Crystal record: Cs2SnPbSe6 (P1)

Cs2SnPbSe6 was built from CsSnSe3 (P-1) by replacing 50% of the Sn by Pb in an ordered pattern.

Method
Structure relaxed by r2SCAN in the program VASP. Relaxed separately: the hybrid HSE06 (VASP) and PBEsol (VASP).

Computing times, on virtual CPUs of a shared AMD EPYC server
Method | k-points | One run
r2SCAN (VASP) | 5×4×4 | 3.5 min on 8 CPUs
PBEsol (VASP) | 5×4×4 | 4.3 min on 2 CPUs
SCAN (VASP) | 5×4×4 | 9.2 min on 4 CPUs
MGGAC (VASP) | 5×4×4 | 4 min on 4 CPUs
HSE06 (VASP) | 2×2×2 | 6 min on 6 CPUs
HSEsol (VASP) | 2×2×2 | 3.2 min on 8 CPUs
One run is the wall time to compute the 10-atom cell from scratch, at fixed geometry with those k-points, plus any analysis of its bands, orbitals and charges, which differs between methods. Semilocal runs correct the energies, forces and stresses of HSE06 (VASP) and HSEsol (VASP) for a coarse k-mesh, and a single run's time leaves them out.

Spin-orbit coupling is left out of the properties listed below, though the crystal holds Pb. The HSE06 k-mesh is coarse, which can put its gap about 0.05 eV off.

Structure
The crystal is triclinic, P1 (No. 1), with a = 7.281 Å, b = 7.552 Å, c = 8.180 Å, α = 98.3°, β = 115.3°, γ = 107.4°. Its sites are Se (0.180, 0.616, 0.612), (0.815, 0.386, 0.374), (0.223, 0.694, 0.233), (0.763, 0.300, 0.779), (0.344, 0.218, 0.934), (0.676, 0.782, 0.070); Pb (0.222, 0.514, 0.928); Sn (0.776, 0.488, 0.072); Cs (0.229, 0.194, 0.353), (0.773, 0.809, 0.646).

Stability
At 0 K, the machine-learned potential PET-OMAD-S finds no imaginary vibration in a supercell of 80 atoms.

Properties
Band gap (eV): r2SCAN gives 0.66, HSE06 gives 1.43, PBEsol gives 0.35
Formation energy (eV/atom): r2SCAN gives −0.726, HSE06 gives −0.672, PBEsol gives −0.580
Volume per atom (Å³): r2SCAN gives 36.82, HSE06 gives 38.05, PBEsol gives 35.02
Harmonic-mean electron mass (m_e): r2SCAN gives 0.597, PBEsol gives 0.489
Harmonic-mean hole mass (m_e): r2SCAN gives 1.85, PBEsol gives 1.62

In r2SCAN the gap is indirect; the valence edge is mainly Se p; the conduction edge is mainly Se p and Pb s.